Relaxed structures: Cs4TlCl5

In Cs4TlCl5, a fraction x of the Cl atoms was replaced by I. Every composition used one cell of 10 atoms with 5 of these sites, and the atoms and the lattice relaxed.

Cs4TlICl4 (I4/m), relaxed in PBEsol:
{"group": "I4/m", "cell": {"a": 11.007, "c": 6.856}, "sites": [["Cl", "8h", 0.1007, 0.2861, 0.5], ["Cs", "8h", 0.1084, 0.3153, 0], ["I", "2a", 0, 0, 0], ["Tl", "2b", 0, 0, 0.5]]}

Cs4TlICl4 (I4/m), relaxed in r2SCAN+SOC:
{"group": "I4/m", "cell": {"a": 11.182, "c": 6.965}, "sites": [["Cl", "8h", 0.1017, 0.2866, 0.5], ["Cs", "8h", 0.1077, 0.3164, 0], ["I", "2a", 0, 0, 0], ["Tl", "2b", 0, 0, 0.5]]}

Cs4TlI3Cl2 (P1), relaxed in PBEsol:
10
Lattice="-5.6626 -3.6559 5.6509 5.7586 -3.8132 -5.6566 5.611 3.6644 5.6049" pbc="T T T"
Cs 4.644 -3.758 -2.249
Tl 0.247 -3.996 0.046
Cl 0.075 -6.929 0.059
Cl 3.35 -3.843 1.013
Cs 3.157 -0.07 0.992
I 6.683 -0.101 2.266
I -1.05 -3.685 3.206
Cs 2.558 -3.738 4.392
I 2.519 -0.008 4.658
Cs 0.785 -0.016 8.004

Cs4TlI3Cl2 (P1), relaxed in r2SCAN+SOC:
10
Lattice="-5.7341 -3.69 5.7474 5.8635 -3.9019 -5.7554 5.7 3.7023 5.7212" pbc="T T T"
Cs 4.732 -3.84 -2.284
Cl 0.11 -6.993 0.065
Tl 0.276 -4.045 0.05
Cl 3.43 -3.93 1.035
Cs 3.198 -0.115 1.012
I 6.796 -0.15 2.308
I -1.039 -3.738 3.265
Cs 2.637 -3.803 4.474
I 2.561 -0.01 4.748
Cs 0.805 -0.038 8.168

Cs4TlI4Cl (I4), relaxed in PBEsol:
{"group": "I4", "cell": {"a": 11.545, "c": 7.593}, "sites": [["Cl", "2a", 0, 0, 0.0702], ["Cs", "8c", 0.0901, 0.2816, 0.0017], ["I", "8c", 0.0884, 0.2869, 0.5004], ["Tl", "2a", 0, 0, 0.4588]]}

Cs4TlI4Cl (I4), relaxed in r2SCAN+SOC:
{"group": "I4", "cell": {"a": 11.762, "c": 7.728}, "sites": [["Cl", "2a", 0, 0, 0.075], ["Cs", "8c", 0.09, 0.2808, 0.0009], ["I", "8c", 0.0882, 0.2875, 0.4996], ["Tl", "2a", 0, 0, 0.4603]]}

Cs4TlI5 (I4), relaxed in PBEsol:
{"group": "I4", "cell": {"a": 11.817, "c": 7.557}, "sites": [["Cs", "8c", 0.0952, 0.2994, 0], ["I", "2a", 0, 0, 0.0489], ["I", "8c", 0.0947, 0.2833, 0.4998], ["Tl", "2a", 0, 0, 0.489]]}

Cs4TlI5 (I4), relaxed in r2SCAN+SOC:
{"group": "I4", "cell": {"a": 12.052, "c": 7.712}, "sites": [["Cs", "8c", 0.0955, 0.2994, 0.9998], ["I", "2a", 0, 0, 0.0525], ["I", "8c", 0.0948, 0.2844, 0.4998], ["Tl", "2a", 0, 0, 0.4866]]}
